Ba3CaTe3Se (Amm2)

This crystal was built from Ba3CaSe4 (Cmmm) by replacing 75% of the Se by Te in an ordered pattern.

Method
The geometry is from HSE06 (VASP, 520 eV cutoff) under symmetry constraints. Single-point runs followed with TASK (GPAW). Values from r2SCAN (VASP) and the machine-learned potential PET-MAD-S 1.6 follow a separate relaxation.

Computing times, on virtual CPUs of a shared Intel Xeon server
Method | k-points | One run
HSE06 (VASP) | 2×2×4 | not given
r2SCAN (VASP) | 3×3×5 | not given
TASK (GPAW) | 3×3×5 | 4.2 min on 2 CPUs
HLE17 (VASP) | 3×3×5 | not given
M06 (VASP) | 2×2×3 | not given
PET-MAD-S 1.6 | n/a | under 1 s on 1 CPU
One run is the wall time to compute the 8-atom cell from scratch, at fixed geometry with those k-points, plus any analysis of its bands, orbitals and charges, which differs between methods. Semilocal runs correct the energies, forces and stresses of HSE06 (VASP) for a coarse k-mesh, and a single run's time leaves them out.

Spin-orbit coupling is left out of the properties listed below, though the crystal holds Te. The HSE06 k-mesh is coarse, which can put its gap about 0.05 eV off.

Structure
Orthorhombic, Amm2 (No. 38), with a = 4.820 Å, b = 13.497 Å, c = 9.634 Å
Ca 2a (0, 0, 0.507)
Te 2b (1/2, 0, 0.265), 4d (0, 0.2405, 0.500)
Se 2b (1/2, 0, 0.738)
Ba 2a (0, 0, 0.992), 4e (1/2, 0.2567, 0.249)

Ca has 2 Se at 3.28 and 4 Te at 3.25 to 3.35 Å.

Properties
Band gap (eV): HSE06 gives 2.31, r2SCAN gives 1.96, TASK gives 2.89
Formation energy (eV/atom): HSE06 gives −2.010, r2SCAN gives −2.086, PET-MAD-S 1.6 gives −2.128
Volume per atom (Å³): HSE06 gives 39.17, r2SCAN gives 39.47, PET-MAD-S 1.6 gives 39.06
Bulk modulus (GPa): PET-MAD-S 1.6 gives 34
Harmonic-mean hole mass (m_e): HSE06 gives 0.40, r2SCAN gives 0.43

In HSE06 the gap is direct; the valence edge is mainly Te p.

Stability
At 0 K, PET-MAD-S 1.6 finds no imaginary vibration in a supercell of 64 atoms. Its HSE06 energy of mixing from Ba3CaSe4 and Ba3CaTe4 in the Cmmm structure is +23 meV/atom.